Relaxed structures: RuPt5Pd4

Films of RuPt5Pd4 were cut with (110) or (101) faces. Each has the bulk's composition, and bare surfaces. Indices refer to the conventional cell of the ordered crystal (P4/mmm). On the tetragonal axes of the simpler crystal in which Ru and Pd aren't told apart, (110) is of the type {110} and (101) is of the type {501}. The in-plane lattice was held at the bulk's, and all atoms relaxed.

RuPt5Pd4 (P4/mmm), relaxed in PBEsol:
{"group": "P4/mmm", "cell": {"a": 2.738, "c": 19.512}, "sites": [["Pd", "2g", 0, 0, 0.1976], ["Pd", "2g", 0, 0, 0.3997], ["Pt", "1d", 0.5, 0.5, 0.5], ["Pt", "2h", 0.5, 0.5, 0.0948], ["Pt", "2h", 0.5, 0.5, 0.2991], ["Ru", "1a", 0, 0, 0]]}

The (110) surface of RuPt5Pd4 (P4/mmm), 7.7 Å film, relaxed in r2SCAN:
40
Lattice="19.6668 0 0 0 3.8952 0 0 0 18.808" pbc="T T F"
Pd 3.864 1.948 6.442
Pd 7.859 1.948 6.442
Pd 11.808 1.948 6.442
Pd 15.803 1.948 6.442
Pt 1.869 0 6.528
Pt 17.798 0 6.528
Pt 5.869 0 6.605
Pt 9.833 0 6.604
Pt 13.798 0 6.605
Ru 0 1.948 6.626
Ru 0 0 8.312
Pd 3.848 0 8.417
Pd 7.846 0 8.427
Pd 11.821 0 8.427
Pd 15.819 0 8.417
Pt 1.867 1.948 8.451
Pt 5.854 1.948 8.452
Pt 9.833 1.948 8.455
Pt 13.813 1.948 8.452
Pt 17.799 1.948 8.451
Pt 1.867 0 10.357
Pt 5.854 0 10.356
Pt 9.833 0 10.353
Pt 13.813 0 10.356
Pt 17.799 0 10.357
Pd 3.848 1.948 10.391
Pd 7.846 1.948 10.381
Pd 11.821 1.948 10.381
Pd 15.819 1.948 10.391
Ru 0 1.948 10.496
Ru 0 0 12.182
Pt 5.869 1.948 12.203
Pt 9.833 1.948 12.204
Pt 13.798 1.948 12.203
Pt 1.869 1.948 12.28
Pt 17.798 1.948 12.28
Pd 3.864 0 12.366
Pd 7.859 0 12.365
Pd 11.808 0 12.365
Pd 15.803 0 12.366

The (110) surface of RuPt5Pd4 (P4/mmm), 7.7 Å film, relaxed in PBEsol:
40
Lattice="19.512 0 0 0 3.872 0 0 0 18.808" pbc="T T F"
Pd 3.849 1.936 6.477
Pd 7.798 1.936 6.473
Pd 11.714 1.936 6.473
Pd 15.663 1.936 6.477
Pt 1.868 0 6.554
Pt 5.829 0 6.606
Pt 9.756 0 6.611
Pt 13.683 0 6.606
Pt 17.644 0 6.554
Ru 0 1.936 6.636
Ru 0 0 8.342
Pd 3.836 0 8.427
Pd 7.788 0 8.435
Pd 11.724 0 8.435
Pd 15.676 0 8.427
Pt 5.818 1.936 8.449
Pt 13.694 1.936 8.449
Pt 1.862 1.936 8.454
Pt 9.756 1.936 8.452
Pt 17.65 1.936 8.454
Pt 1.862 0 10.354
Pt 5.818 0 10.359
Pt 9.756 0 10.356
Pt 13.694 0 10.359
Pt 17.65 0 10.354
Pd 3.836 1.936 10.381
Pd 7.788 1.936 10.373
Pd 11.724 1.936 10.373
Pd 15.676 1.936 10.381
Ru 0 1.936 10.466
Ru 0 0 12.172
Pt 5.829 1.936 12.201
Pt 9.756 1.936 12.197
Pt 13.683 1.936 12.201
Pd 3.849 0 12.331
Pd 7.798 0 12.335
Pd 11.714 0 12.335
Pd 15.663 0 12.331
Pt 1.868 1.936 12.254
Pt 17.644 1.936 12.254

The (101) surface of RuPt5Pd4 (P4/mmm), 10.8 Å film, relaxed in r2SCAN:
40
Lattice="19.8588 0 0 0 2.7543 0 0 0 23.3312" pbc="T T F"
Pt 1.453 1.377 6.494
Pd 11.688 0 6.647
Pd 15.626 0 7.12
Pt 5.6 1.377 7.151
Pt 9.622 1.377 7.649
Ru 19.438 0 7.689
Pd 3.382 0 7.899
Pt 13.514 1.377 8.114
Pd 7.492 0 8.514
Pt 17.414 1.377 8.634
Pt 1.277 1.377 9.209
Pd 11.422 0 9.327
Pt 5.222 1.377 9.696
Pd 15.242 0 9.819
Ru 19.034 0 10.277
Pt 9.197 1.377 10.323
Pd 3.045 0 10.766
Pt 13.109 1.377 10.985
Pd 7.014 0 11.301
Pt 17.072 1.377 11.434
Pt 0.869 1.377 11.897
Pd 10.927 0 12.03
Pt 4.833 1.377 12.346
Pd 14.897 0 12.565
Pt 8.745 1.377 13.008
Ru 18.766 0 13.054
Pd 2.7 0 13.512
Pt 12.72 1.377 13.636
Pd 6.519 0 14.004
Pt 16.665 1.377 14.122
Pt 0.527 1.377 14.697
Pd 10.449 0 14.817
Pt 4.427 1.377 15.217
Pd 14.559 0 15.432
Ru 18.363 0 15.642
Pt 8.32 1.377 15.683
Pd 2.316 0 16.211
Pt 12.341 1.377 16.18
Pd 6.254 0 16.684
Pt 16.488 1.377 16.838

The (101) surface of RuPt5Pd4 (P4/mmm), 10.8 Å film, relaxed in PBEsol:
40
Lattice="19.7032 0 0 0 2.7379 0 0 0 23.3312" pbc="T T F"
Pt 1.495 1.369 6.555
Pd 11.601 0 6.658
Pd 15.506 0 7.149
Pt 5.578 1.369 7.169
Pt 9.546 1.369 7.649
Ru 19.299 0 7.709
Pd 3.39 0 7.969
Pt 13.402 1.369 8.128
Pd 7.434 0 8.548
Pt 17.281 1.369 8.654
Pt 1.278 1.369 9.238
Pd 11.311 0 9.323
Pt 5.199 1.369 9.72
Pd 15.116 0 9.819
Ru 18.896 0 10.297
Pt 9.118 1.369 10.321
Pd 3.044 0 10.792
Pt 12.994 1.369 10.959
Pd 6.967 0 11.319
Pt 16.923 1.369 11.425
Pt 0.878 1.369 11.906
Pd 10.834 0 12.012
Pt 4.807 1.369 12.372
Pd 14.758 0 12.539
Ru 18.609 0 13.035
Pt 8.683 1.369 13.011
Pd 2.685 0 13.512
Pt 12.602 1.369 13.611
Pd 6.49 0 14.009
Pt 16.523 1.369 14.093
Pt 0.52 1.369 14.677
Pd 10.367 0 14.783
Pt 4.399 1.369 15.203
Pd 14.411 0 15.362
Ru 18.205 0 15.623
Pt 8.255 1.369 15.683
Pd 2.295 0 16.182
Pt 12.223 1.369 16.162
Pd 6.2 0 16.673
Pt 16.306 1.369 16.776
